Computed properties of Mg5S2SeTe2 (Cm)

Mg5S2SeTe2 was derived from Zn5S2SeTe2 (Cm; itself made from ZnTe by substitution) by replacing Zn by Mg.

How was it computed?
The geometry is from r2SCAN (our DFT code, 500 eV cutoff) under symmetry constraints. Single-point runs followed with the hybrid HSE06 (VASP). Values from PBEsol (our DFT code) follow a separate relaxation.

Computing times, on virtual CPUs of a shared AMD EPYC server
Method | k-points | One run
r2SCAN (our DFT code) | 6×6×6 | 3.1 min on 1 CPU
PBEsol (our DFT code) | 6×6×6 | 1.9 min on 1 CPU
v2-sregTM (VASP) | 6×6×6 | not given
mBJ (VASP) | 6×6×6 | not given
HSE06 (VASP) | 3×3×3 | not given
DD-RSH-CAM+SOC (our DFT code) | 3×3×3 | 7.6 min on 4 CPUs
One run is the wall time to compute the 10-atom cell from scratch, at fixed geometry with those k-points, plus any analysis of its bands, orbitals and charges, which differs between methods. One run of DD-RSH-CAM+SOC (our DFT code) leaves out the run for its permittivity.

Spin-orbit coupling is left out of the properties listed below, though the crystal holds Te. The formation energy's elemental references include the S8 molecule.

Where are the atoms?
The crystal is monoclinic (Cm). Its primitive cell in JSON:
{"lattice_angstrom": [[1.2341, -4.0904, 0.0], [6.1866, 4.0979, -0.0211], [1.1747, 2.5857, 9.0085]], "species": ["S", "S", "Mg", "Mg", "Mg", "Mg", "Mg", "Se", "Te", "Te"], "fractional": [[0.7993, 0.1379, 0.4608], [0.398, 0.9532, 0.8427], [0.2076, 0.0806, 0.3346], [0.9767, 0.4834, 0.47], [0.8142, 0.9215, 0.7069], [0.5875, 0.2766, 0.8984], [0.4106, 0.7335, 0.0878], [0.0013, 0.7623, 0.2404], [0.5973, 0.5539, 0.6407], [0.2075, 0.3473, 0.0678]]}

What does the calculation predict?
Band gap (eV): r2SCAN gives 2.60, HSE06 gives 2.84, PBEsol gives 1.88
Formation energy (eV/atom): r2SCAN gives −1.352, PBEsol gives −1.117
Volume per atom (Å³): r2SCAN gives 27.37, PBEsol gives 27.10
Mean static permittivity: r2SCAN gives 7.1, PBEsol gives 7.7

In r2SCAN the gap is indirect; the valence edge is mainly Te p.

What is known of its stability?
At 0 K, r2SCAN finds no imaginary vibration at the zone centre.